Computed properties of LiDy4FeCd2 (R-3m)

This crystal was built from LiDy4MnCd2 (R-3m; itself made from LiDy2Al by substitution) by replacing Mn by Fe.

The geometry is from PBEsol (our DFT code, 420 eV cutoff) under symmetry constraints. Single-point runs followed with all-electron PBE (FLEUR). Values from the machine-learned potential SevenNet-l3i5 follow a separate relaxation.

Computing times, on virtual CPUs of a shared Intel Xeon (Granite Rapids) server
Method | k-points | One run
PBEsol (our DFT code) | 8×8×8 | 71 s on 16 CPUs
PBE (FLEUR) | 8×8×8 | not given
SevenNet-l3i5 | n/a | under 1 s on 1 CPU
One run is the wall time to compute the 8-atom cell from scratch, at fixed geometry with those k-points, plus any analysis of its bands, orbitals and charges, which differs between methods.

The density of states is a broadened average over interpolated bands, and can be 20% or more from the value at the Fermi level itself. PBEsol: Without U the 4f levels lie too near the Fermi level. PBE: The open 4f shell is treated as ordinary bands, which puts it at or too near the Fermi level, so gaps aren't realistic. Bulk LiDy4FeCd2 was computed with parallel spins. At its relaxed geometry under PBEsol, one antiparallel start ends within 15 meV per magnetic atom, so the true order is left open.

The crystal is trigonal, R-3m (No. 166, hexagonal axes), with a = 5.131 Å, c = 24.744 Å. Its sites are Li 3b (0, 0, 1/2); Fe 3a (0, 0, 0); Cd 6c (0, 0, 0.2433); Dy 6c (0, 0, 0.1136), 6c (0, 0, 0.3671).

Property | Method and value
Formation energy (eV/atom) | PBEsol gives −0.078, SevenNet-l3i5 gives −0.117
Spin moment per atom (μB) | PBEsol gives 2.56, PBE gives 2.56
Volume per atom (Å³) | PBEsol gives 23.50, SevenNet-l3i5 gives 24.73
Bulk modulus (GPa) | SevenNet-l3i5 gives 43
Density of states at E_F (states/eV per atom) | PBEsol gives 4.03, PBE gives 6.55

It has no band gap in PBEsol, and the states at the Fermi level are mainly Dy f. r2SCAN in our DFT code has no result, as it didn't converge within the allowed steps.

At 0 K, SevenNet-l3i5 finds no imaginary vibration in a supercell of 64 atoms.